Crystal record: Y4Au3Cd (P4/mmm)

This crystal was derived from Y4Au3Zn (P4/mmm) by replacing Zn by Cd.

How was it computed?
The DFT code relaxed the cell in r2SCAN, with the DFT code's soft PAW datasets, plane waves to 500 eV, Gaussian smearing of 0.1 eV. A copy was also relaxed with the hybrid HSE06, PBEsol and the machine-learned potential PET-MAD-S 1.6.

Computing times, on virtual CPUs of a shared AMD EPYC server
Method | k-points | One run
r2SCAN | 10×10×3 | 60 s on 1 CPU
PBEsol | 10×10×3 | 38 s on 1 CPU
r2SCAN+SOC | 10×10×3 | 76 s on 2 CPUs
HSE06 | 8×8×3 | 41 s on 6 CPUs
PET-MAD-S 1.6 | n/a | under 1 s on 1 CPU
One run is the wall time to compute the 8-atom cell from scratch, at fixed geometry with those k-points, plus any analysis of its bands, orbitals and charges, which differs between methods.

HSE06 tends to make a metal's bands too wide and its moments too large, so a GGA is often nearer to measurement. The density of states is a broadened average over interpolated bands, and can be 20% or more from the value at the Fermi level itself.

Where are the atoms?
{"space_group": "P4/mmm (No. 123)", "abc_angstrom": [3.615, 3.615, 14.568], "angles": [90, 90, 90], "sites": [["Cd", "1d", 0.5, 0.5, 0.5], ["Y", "2g", 0, 0, 0.1213], ["Y", "2g", 0, 0, 0.3631], ["Au", "1c", 0.5, 0.5, 0], ["Au", "2h", 0.5, 0.5, 0.2483]]}

What does the calculation predict?
Property | r2SCAN | HSE06 | PBEsol | PET-MAD-S 1.6
Formation energy (eV/atom) | −0.808 | −0.781 | −0.748 | −0.790
Volume per atom (Å³) | 23.80 | 23.93 | 23.05 | 23.89
Bulk modulus (GPa) | n/a | n/a | 84 | 77
Density of states at E_F (states/eV per atom) | 0.55 | 0.47 | 0.69 | n/a
Shear modulus (GPa) | n/a | n/a | 33 | 29
Debye temperature from elasticity (K) | n/a | n/a | 217 | 204
Highest phonon at Γ (cm⁻¹) | 175 | 174 | 172 | 165

It has no band gap in r2SCAN. It has none in HSE06 either.

What is known of its stability?
At 0 K, r2SCAN finds no imaginary vibration at the zone centre.